Relaxed structures: CsAgBr2

The outermost plane of Ag on both faces of a (100) film of CsAgBr2 was replaced by Li, Cu or Au. The film has 16 atoms in its cell. They relaxed, at the in-plane lattice that an earlier step gave it.

A (100) film of CsAgBr2, about 10 Å thick, relaxed in PBEsol (GPAW):
16
Lattice="5.1955 0 0 0 10.1272 0 0 0 20.7889" pbc="T T F"
Br 0 0.078 6.334
Br 2.598 6.503 6.58
Ag 2.598 9.072 6.639
Cs 2.598 2.987 6.834
Cs 0 7.207 8.947
Ag 0 0.988 8.952
Br 2.598 0.056 9.126
Br 0 3.592 9.205
Br 2.598 6.535 11.584
Br 0 10.071 11.663
Cs 2.598 2.921 11.842
Ag 2.598 9.139 11.837
Cs 0 7.14 13.955
Ag 0 1.055 14.15
Br 0 3.624 14.209
Br 2.598 10.049 14.455

A (100) film of CsAgBr2, about 10 Å thick, with Li for the outermost Ag, relaxed in PBEsol (GPAW):
16
Lattice="5.1955 0 0 0 10.1272 0 0 0 21.1199" pbc="T T F"
Br 0 0.208 6.467
Li 2.598 9.182 6.829
Br 2.598 6.734 6.875
Cs 2.598 3.18 7.018
Ag 0 0.99 9.097
Cs 0 7.253 9.221
Br 2.598 0.005 9.255
Br 0 3.606 9.369
Br 2.598 6.521 11.751
Cs 2.598 2.874 11.899
Br 0 10.122 11.864
Ag 2.598 9.137 12.023
Cs 0 6.947 14.102
Br 0 3.393 14.245
Li 0 0.945 14.291
Br 2.598 9.92 14.653

A (100) film of CsAgBr2, about 10 Å thick, with Cu for the outermost Ag, relaxed in PBEsol (GPAW):
16
Lattice="5.1955 0 0 0 10.1272 0 0 0 21.1199" pbc="T T F"
Br 0 9.995 6.643
Br 2.598 6.635 6.709
Cs 2.598 2.862 6.944
Cu 2.598 8.874 7.258
Ag 0 0.99 9.086
Cs 0 7.161 9.139
Br 0 3.581 9.316
Br 2.598 10.115 9.273
Br 0 0.012 11.846
Br 2.598 6.546 11.804
Cs 2.598 2.966 11.981
Ag 2.598 9.137 12.034
Cu 0 1.254 13.862
Cs 0 7.265 14.176
Br 0 3.493 14.411
Br 2.598 0.132 14.477

A (100) film of CsAgBr2, about 10 Å thick, with Au for the outermost Ag, relaxed in PBEsol (GPAW) (doubtful):
16
Lattice="5.1955 0 0 0 10.1272 0 0 0 21.1199" pbc="T T F"
Br 2.598 6.409 6.218
Br 0 0.2 6.515
Cs 2.598 2.713 6.802
Au 2.598 8.518 7.411
Ag 0 1.002 9.018
Cs 0 7.008 9.118
Br 2.598 10.123 9.303
Br 0 3.565 9.417
Br 2.598 6.563 11.702
Br 0 0.004 11.816
Cs 2.598 3.119 12.002
Ag 2.598 9.126 12.102
Au 0 1.609 13.708
Cs 0 7.414 14.318
Br 2.598 9.927 14.605
Br 0 3.718 14.902
